Relaxed structures: BaPbTi2O6

Shear strain was applied to BaPbTi2O6 between [001] and [010]. The strain is the decrease of the right angle between them, in hundredths of a radian. Indices refer to the conventional cell of the ordered crystal (Pmm2). On the tetragonal axes of the simpler crystal in which Ba and Pb aren't told apart, [001] is of the type <001> and [010] is of the type <100>. Only the atoms relaxed in the strained cells.

BaPbTi2O6 (Pmm2), relaxed in PBEsol (GPAW):
{"group": "Pmm2", "cell": {"a": 3.935, "b": 7.856, "c": 4.09}, "sites": [["Ba", "1b", 0, 0.5, 0.0065], ["O", "1c", 0.5, 0, 0.4559], ["O", "1d", 0.5, 0.5, 0.4863], ["O", "2g", 0, 0.2467, 0.4722], ["O", "2h", 0.5, 0.2489, 0.9697], ["Pb", "1a", 0, 0, 0.0729], ["Ti", "2h", 0.5, 0.2478, 0.5272]]}

BaPbTi2O6 (Pmm2), +1.5% shear strain between [001] and [010], relaxed in PBEsol (GPAW):
{"group": "Pm", "cell": {"a": 4.09, "b": 3.935, "c": 7.855, "beta": 90.86}, "sites": [["Ba", "1a", 0.0065, 0, 0.0006], ["O", "1a", 0.4711, 0, 0.7506], ["O", "1a", 0.4734, 0, 0.2573], ["O", "1b", 0.4559, 0.5, 0.5028], ["O", "1b", 0.4861, 0.5, 0.0038], ["O", "1b", 0.9684, 0.5, 0.7518], ["O", "1b", 0.9713, 0.5, 0.2541], ["Pb", "1a", 0.0728, 0, 0.4992], ["Ti", "1b", 0.526, 0.5, 0.7477], ["Ti", "1b", 0.5283, 0.5, 0.2521]]}

BaPbTi2O6 (Pmm2), +3% shear strain between [001] and [010], relaxed in PBEsol (GPAW):
{"group": "Pm", "cell": {"a": 4.09, "b": 3.935, "c": 7.855, "beta": 91.72}, "sites": [["Ba", "1a", 0.0067, 0, 0.9995], ["O", "1a", 0.47, 0, 0.7521], ["O", "1a", 0.4747, 0, 0.2589], ["O", "1b", 0.4558, 0.5, 0.5032], ["O", "1b", 0.4857, 0.5, 0.0051], ["O", "1b", 0.9672, 0.5, 0.7527], ["O", "1b", 0.9728, 0.5, 0.2548], ["Pb", "1a", 0.0726, 0, 0.4968], ["Ti", "1b", 0.5248, 0.5, 0.7462], ["Ti", "1b", 0.5295, 0.5, 0.2508]]}

BaPbTi2O6 (Pmm2), +4.5% shear strain between [001] and [010], relaxed in PBEsol (GPAW):
{"group": "Pm", "cell": {"a": 4.091, "b": 3.935, "c": 7.857, "beta": 92.58}, "sites": [["Ba", "1a", 0.007, 0, 0.9985], ["O", "1a", 0.4688, 0, 0.7533], ["O", "1a", 0.4759, 0, 0.2603], ["O", "1b", 0.4558, 0.5, 0.5036], ["O", "1b", 0.4851, 0.5, 0.0061], ["O", "1b", 0.9659, 0.5, 0.7535], ["O", "1b", 0.9742, 0.5, 0.2552], ["Pb", "1a", 0.0726, 0, 0.4946], ["Ti", "1b", 0.5237, 0.5, 0.7451], ["Ti", "1b", 0.5307, 0.5, 0.2498]]}
